Relaxed structures: MoP

One point defect at a time was put into MoP: Mo vacancy (site 1 of 2); Mo vacancy (site 2 of 2); P-on-Mo antisite (site 2 of 2). The perfect cell has 32 atoms. Its lattice was held, and the atoms relaxed.

A neutral Mo vacancy (site 1 of 2) in MoP (P63/mmc), 32-atom cell, relaxed in PBEsol (VASP):
{"group": "P-6m2", "cell": {"a": 6.407, "c": 12.737}, "sites": [["Mo", "1b", 0, 0, 0.5], ["Mo", "2g", 0, 0, 0.2475], ["Mo", "3j", 0.0012, 0.5006, 0], ["Mo", "3k", 0.0003, 0.5002, 0.5], ["Mo", "6n", 0.501, 0.002, 0.2487], ["P", "2h", "1/3", "2/3", 0.3746], ["P", "2i", "2/3", "1/3", 0.1203], ["P", "6n", 0.16, 0.3199, 0.1209], ["P", "6n", 0.3353, 0.1676, 0.3757]]}

A neutral Mo vacancy (site 2 of 2) in MoP (P63/mmc), 32-atom cell, relaxed in PBEsol (VASP):
{"group": "P-3m1", "cell": {"a": 6.407, "c": 12.737}, "sites": [["Mo", "1a", 0, 0, 0], ["Mo", "2c", 0, 0, 0.2524], ["Mo", "3e", 0, 0.5, 0], ["Mo", "3f", 0, 0.5, 0.5], ["Mo", "6i", 0.0043, 0.5022, 0.2514], ["P", "2d", "1/3", "2/3", 0.6259], ["P", "2d", "1/3", "2/3", 0.8727], ["P", "6i", 0.1616, 0.3232, 0.3781], ["P", "6i", 0.1672, 0.3345, 0.1267]]}

A neutral P-on-Mo antisite (site 2 of 2) in MoP (P63/mmc), 32-atom cell, relaxed in PBEsol (VASP):
{"group": "P3m1", "cell": {"a": 6.407, "c": 12.737}, "sites": [["Mo", "1b", "1/3", "2/3", 0.2478], ["Mo", "1b", "1/3", "2/3", 0.7506], ["Mo", "1b", "1/3", "2/3", 0.9993], ["Mo", "3d", 0.3286, 0.1643, 0.7517], ["Mo", "3d", 0.3304, 0.1652, 0.2504], ["Mo", "3d", 0.3329, 0.1664, 0.5046], ["Mo", "3d", 0.3372, 0.1686, 0.0012], ["P", "1a", 0, 0, 0.1251], ["P", "1a", 0, 0, 0.3785], ["P", "1b", "1/3", "2/3", 0.459], ["P", "1c", "2/3", "1/3", 0.6296], ["P", "1c", "2/3", "1/3", 0.8735], ["P", "3d", 0.0004, 0.5002, 0.1263], ["P", "3d", 0.1659, 0.3319, 0.8753], ["P", "3d", 0.1716, 0.3431, 0.6253], ["P", "3d", 0.5056, 0.0111, 0.3754]]}
